Magnetic moments of CaZrV2O8 (I-4m2)

The starting structure is Materials Project mp-1226968.

VASP relaxed the atoms and the lattice in PBE+U, with PBE PAW potentials (O, Ca_pv, V_pv, Zr_sv), a 520 eV cutoff, Gaussian smearing of 0.05 eV, U = 3.25 eV on V d and 5×5×5 k-points along the computed cell's own vectors. r2SCAN was run once at that geometry, with no U, from the same starting spins. The spins are collinear and spin–orbit coupling is left out, so no moment has an orbital part. An atom's moment is the part within a sphere round it, so the atoms' moments needn't add up to the cell's.

Computing times, on virtual CPUs of a shared Intel Xeon server
Method | k-points | Work | Runs | Total CPU time
PBE+U (VASP) | 5×5×5 | 1 cell of 12 atoms, relaxed | 5 | 98 min
r2SCAN (VASP) | 5×5×5 | 1 cell of 12 atoms, fixed geometry | 1 | 16 min
A total includes any relaxation, mostly from another method's geometry, and further runs for band edges, spin states, other properties or references, whose cells and meshes can differ.

The PBE+U formation energy is against the pure elements, each relaxed by the same method but with no U on V. It includes the fitted corrections of Wang et al. (2021) that the Materials Project uses: −0.687 eV for each O and −1.700 eV for each V. In a test on known compounds, such values lay typically 0.05 eV per atom from measured enthalpies, and over 0.18 in one case of ten. It doesn't show whether the crystal is stable against other compounds.

The crystal is tetragonal (I-4m2). Its 12-atom cell in POSCAR format:
CaZrV2O8
1.0
-3.5486 3.5486 3.1109
3.5486 -3.5486 3.1109
3.5486 3.5486 -3.1109
O Ca V Zr
8 1 2 1
Direct
0.9414 0.6198 0.6784
0.4687 0.6664 0.8023
0.8641 0.6664 0.1977
0.9414 0.263 0.3216
0.3336 0.1359 0.8023
0.737 0.0586 0.6784
0.3802 0.0586 0.3216
0.3336 0.5313 0.1977
0 0 0
0.75 0.25 0.5
0.5 0.5 0
0.25 0.75 0.5

Spin moments in μB, in the same order of atoms:
PBE+U: 0.00 0.00 0.00 0.00 0.00 0.00 0.00 0.00 0.00 0.00 0.00 0.00
r2SCAN: 0.00 0.00 0.00 0.00 0.00 0.00 0.00 0.00 0.00 0.00 0.00 0.00

Property | Method and value
Net spin moment of the 12-atom cell | PBE+U gives 0.00 μB, r2SCAN gives 0.00 μB
Formation energy | PBE+U gives −2.995 eV/atom
Volume | PBE+U gives 13.06 Å³ per atom

In PBE+U the state given has no atom with a moment of 0.1 μB or more, and a gap at the computed k-points. Its spins started with sizes of 3 μB on V. The crystal was first relaxed from a start with parallel spins, and two other patterns of signs were then tried at that geometry. Both ended with much the same moments as the first. An order that wasn't tried may lie lower. The relaxation kept the symmetry of the atoms and their starting spins. Any distortions of under 0.02 Å were then averaged out.